Na2TlSbO4 (I-42m)

This crystal was built from Na2TlPS4 (I-42m) by replacing S by O, then replacing P by Sb.

The geometry is from HSE06 (VASP, 520 eV cutoff) under symmetry constraints. Values from r2SCAN (VASP), the machine-learned potential SevenNet-l3i5 and MS1 (VASP) follow a separate relaxation.

Computing times, on virtual CPUs of a shared AMD EPYC server
Method | k-points | One run
HSE06 (VASP) | 3×3×3 | 8.2 min on 4 CPUs
r2SCAN (VASP) | 6×6×6 | 3.6 min on 1 CPU
MS1 (VASP) | 6×6×6 | 3.6 min on 1 CPU
LAK (VASP) | 6×6×6 | 3.1 min on 2 CPUs
DSH (VASP) | 3×3×3 | 3.1 min on 6 CPUs
HSE06+BSE (VASP) | 6×6×6 | 22 min on 16 CPUs
SevenNet-l3i5 | n/a | under 1 s on 1 CPU
One run is the wall time to compute the 8-atom cell from scratch, at fixed geometry with those k-points, plus any analysis of its bands, orbitals and charges, which differs between methods. One run of DSH (VASP) leaves out the run for its permittivity. Semilocal runs correct the energies, forces and stresses of HSE06 (VASP) for a coarse k-mesh, and a single run's time leaves them out. The time of a method with +BSE in its name includes its semilocal bands and screening, but not the run whose gap it borrows.

Spin-orbit coupling is left out of the properties listed below, though the crystal holds Sb and Tl. MS1 is a meta-GGA “made simple”, with one fitted parameter. MS1 typically makes a semiconductor's gap 0.6 eV too narrow. The HSE06 k-mesh is coarse, which can put its gap about 0.05 eV off.

{"space_group": "I-42m (No. 121)", "abc_angstrom": [5.869, 5.869, 8.035], "angles": [90, 90, 90], "sites": [["Na", "4d", 0, 0.5, 0.25], ["Sb", "2b", 0, 0, 0.5], ["O", "8i", 0.1874, 0.1874, 0.3668], ["Tl", "2a", 0, 0, 0]]}

Na has 4 O at 2.34 Å; Tl has 4 O at 2.81 Å; Sb has 4 O at 1.89 Å.

Property | HSE06 | r2SCAN | SevenNet-l3i5 | MS1
Band gap (eV) | 3.69 | 2.74 | n/a | 2.69
Formation energy (eV/atom) | −1.388 | −1.540 | −1.386 | −1.440
Volume per atom (Å³) | 17.30 | 16.70 | 17.95 | 17.23
Harmonic-mean electron mass (m_e) | 0.797 | 0.888 | n/a | 0.886
Harmonic-mean hole mass (m_e) | 1.40 | 1.77 | n/a | 1.47
Highest TO phonon at Γ (cm⁻¹) | n/a | n/a | 682 | n/a

In HSE06 the gap is indirect. The hybrid DSH in the program VASP disagrees on the band gap, giving 4.83 eV. Excitons were added by the Bethe-Salpeter equation (HSE06+BSE, in VASP), on r2SCAN bands moved rigidly to the gap of HSE06. In tests, such excitons' binding energies lay 10 to 90% above those of published calculations. The ions are held still. In a polar crystal their screening weakens the real binding, at times severalfold if it is well under 1 eV. The equation's k-mesh and limited bands can put its refractive index 5% off, or 10% near the absorption edge. HSE06's gap is often 1 to 3 eV too narrow in a wide-gap crystal, and about 1 eV in a thin film, which puts the excitons too low by as much, and an index up to 15% too high. In HSE06+BSE, the lowest direct exciton's binding energy is 0.96 eV, the lowest bright exciton's energy is 2.82 eV and the mean refractive index at 589 nm is 2.29. The binding energy counts from the smallest direct gap, and that exciton is bright.

At 0 K, PBEsol in the program VASP finds it unstable against strain.